Monoclinic SnSi2Ge2O9 from first principles

This crystal was derived from SnGe4O9 (C2) by replacing 50% of the Ge by Si in an ordered pattern.

Structure relaxed by r2SCAN in a DFT program. Relaxed separately: the hybrid HSE06 and PBEsol.

Computing times, on virtual CPUs of a shared AMD EPYC server
Method | k-points | One run
r2SCAN | 4×4×6 | 65 s on 1 CPU
PBEsol | 4×4×6 | 47 s on 1 CPU
r2SCAN (second run) | 4×4×6 | 44 s on 1 CPU
HSE06 | 3×3×4 | 80 s on 1 CPU
HISS | 3×3×4 | 1.7 min on 1 CPU
One run is the wall time to compute the 14-atom cell from scratch, at fixed geometry with those k-points, plus any analysis of its bands, orbitals and charges, which differs between methods. Semilocal runs correct the energies, forces and stresses of HSE06 and HISS for a coarse k-mesh, and a single run's time leaves them out.

The HSE06 k-mesh is coarse, which can put its gap about 0.05 eV off.

{"space_group": "C2 (No. 5)", "abc_angstrom": [7.258, 11.363, 4.497], "angles": [90, 115.08, 90], "sites": [["O", "2a", 0, 0.2699, 0], ["O", "4c", 0.38, 0.3252, 0.1491], ["O", "4c", 0.3655, 0.0822, 0.1245], ["O", "4c", 0.1963, 0.4252, 0.4802], ["O", "4c", 0.2816, 0.1999, 0.5839], ["Ge", "2a", 0, 0.6974, 0], ["Ge", "2b", 0, 0.515, 0.5], ["Si", "4c", 0.2152, 0.3007, 0.306], ["Sn", "2a", 0, 0.9884, 0]]}

At 0 K, r2SCAN finds no imaginary vibration at the zone centre, though the machine-learned potential MACE-MPA-0 finds it unstable against strain. Its r2SCAN energy of mixing from SnGe4O9 and SnSi4O9 in the C2 structure is −17 meV/atom.

Property | Method and value
Band gap (eV) | r2SCAN gives 3.92, HSE06 gives 4.74, PBEsol gives 3.57
Formation energy (eV/atom) | r2SCAN gives −2.201, HSE06 gives −2.087, PBEsol gives −2.102
Volume per atom (Å³) | r2SCAN gives 12.00, HSE06 gives 12.04, PBEsol gives 11.95
Mean static permittivity | r2SCAN gives 18.0, PBEsol gives 18.2

In r2SCAN the gap is indirect; the valence edge is mainly O p and Sn s; the conduction edge is mainly Sn p.